Relaxed structures: CoCO3

In CoCO3, one Co atom in 8 was replaced by Cd or In. All runs used one cell of 40 atoms, in which the atoms and the lattice relaxed.

Cd substituting for Co in CoCO3 (R-3c), 1 in 8, spin-polarized, not the ground state, relaxed in r2SCAN (VASP):
{"group": "R-3", "cell": {"a": 9.393, "c": 14.983}, "sites": [["C", "6c", 0, 0, 0.2482], ["C", "18f", 0.006, 0.5055, 0.7474], ["Cd", "3b", 0, 0, 0.5], ["Co", "3a", 0, 0, 0], ["Co", "9d", 0, 0.5, 0.5], ["Co", "9e", 0, 0.5, 0], ["O", "18f", 0.0008, 0.3657, 0.7521], ["O", "18f", 0.0011, 0.1382, 0.2483], ["O", "18f", 0.0246, 0.8352, 0.0828], ["O", "18f", 0.029, 0.2038, 0.592]]}

Cd substituting for Co in CoCO3 (R-3c), 1 in 8, spin-polarized, not the ground state, relaxed in PBEsol (GPAW):
{"group": "R-3", "cell": {"a": 9.331, "c": 14.843}, "sites": [["C", "6c", 0, 0, 0.2482], ["C", "18f", 0.0067, 0.5056, 0.7475], ["Cd", "3b", 0, 0, 0.5], ["Co", "3a", 0, 0, 0], ["Co", "9d", 0, 0.5, 0.5], ["Co", "9e", 0, 0.5, 0], ["O", "18f", 0.0013, 0.1394, 0.2484], ["O", "18f", 0.0015, 0.3648, 0.7521], ["O", "18f", 0.0232, 0.8355, 0.0828], ["O", "18f", 0.0285, 0.2034, 0.592]]}

In substituting for Co in CoCO3 (R-3c), 1 in 8, spin-polarized, not the ground state, relaxed in r2SCAN (VASP):
{"group": "R-3", "cell": {"a": 9.387, "c": 14.926}, "sites": [["C", "6c", 0, 0, 0.249], ["C", "18f", 0.0044, 0.5017, 0.7494], ["Co", "3a", 0, 0, 0], ["Co", "9d", 0, 0.5, 0.5], ["Co", "9e", 0, 0.5, 0], ["In", "3b", 0, 0, 0.5], ["O", "18f", 0.0001, 0.6372, 0.2491], ["O", "18f", 0.0002, 0.1379, 0.2493], ["O", "18f", 0.0278, 0.8342, 0.0821], ["O", "18f", 0.0291, 0.199, 0.585]]}

In substituting for Co in CoCO3 (R-3c), 1 in 8, spin-polarized, not the ground state, relaxed in PBEsol (GPAW):
{"group": "R-3", "cell": {"a": 9.321, "c": 14.782}, "sites": [["C", "6c", 0, 0, 0.249], ["C", "18f", 0.0052, 0.5024, 0.7492], ["Co", "3a", 0, 0, 0], ["Co", "9d", 0, 0.5, 0.5], ["Co", "9e", 0, 0.5, 0], ["In", "3b", 0, 0, 0.5], ["O", "18f", 0.0002, 0.362, 0.7511], ["O", "18f", 0.0005, 0.1392, 0.2493], ["O", "18f", 0.026, 0.8345, 0.0822], ["O", "18f", 0.028, 0.199, 0.5859]]}
